Monoclinic NiAg2Cu3Ir from first principles

NiAg2Cu3Ir was derived from NiAg2Cu4 (Cm; itself made from Cu by substitution) by replacing 25% of the Cu by Ir in an ordered pattern.

Method
r2SCAN: meta-GGA DFT (our DFT code), gave the structure
HSE06: hybrid DFT (our DFT code), relaxed for itself
MACE-MPA-0: machine-learned potential, relaxed for itself

Computing times, on virtual CPUs of a shared AMD EPYC server
Method | k-points | One run
r2SCAN (our DFT code) | 12×12×7 | 3.2 min on 2 CPUs
r2SCAN (VASP) | 12×12×7 | not given
r2SCAN (our DFT code, second run) | 12×12×7 | 1.9 min on 2 CPUs
HSE06 (our DFT code) | 10×10×6 | 3.4 min on 12 CPUs
MACE-MPA-0 | n/a | under 1 s on 1 CPU
One run is the wall time to compute the 7-atom cell from scratch, at fixed geometry with those k-points, plus any analysis of its bands, orbitals and charges, which differs between methods.

The properties listed below are for a state with no moment on Ni. HSE06 tends to make a metal's bands too wide and its moments too large, so a GGA is often nearer to measurement. The density of states is a broadened average over interpolated bands, and can be 20% or more from the value at the Fermi level itself.

Properties
Method | Formation energy (eV/atom) | Volume per atom (Å³) | Bulk modulus (GPa) | Density of states within 0.4 eV of E_F (states/eV per atom)
r2SCAN | 0.265 | 13.40 | n/a | 0.87
HSE06 | 0.288 | 13.67 | n/a | 0.49
MACE-MPA-0 | 0.244 | 13.93 | 137 | n/a

It has no band gap in r2SCAN, and the states at the Fermi level are mainly Ir d and Ni d. It has none in HSE06 either.

Stability
At 0 K, MACE-MPA-0 finds no imaginary vibration in a supercell of 56 atoms. In r2SCAN it is unstable against its elements.

Structure
The crystal is monoclinic (Cm). Its primitive cell in extended XYZ format, in Å:
7
Lattice="4.2 -1.9308 -0.0171 4.2 1.9308 -0.0171 -0.8639 0 5.7886" pbc="T T T"
Ni 6.778 0 3.319
Ir 7.455 0 5.728
Cu 1.696 0 4.923
Cu 0.843 0 2.491
Cu 3.302 0 1.618
Ag 4.246 0 4.022
Ag 5.826 0 0.916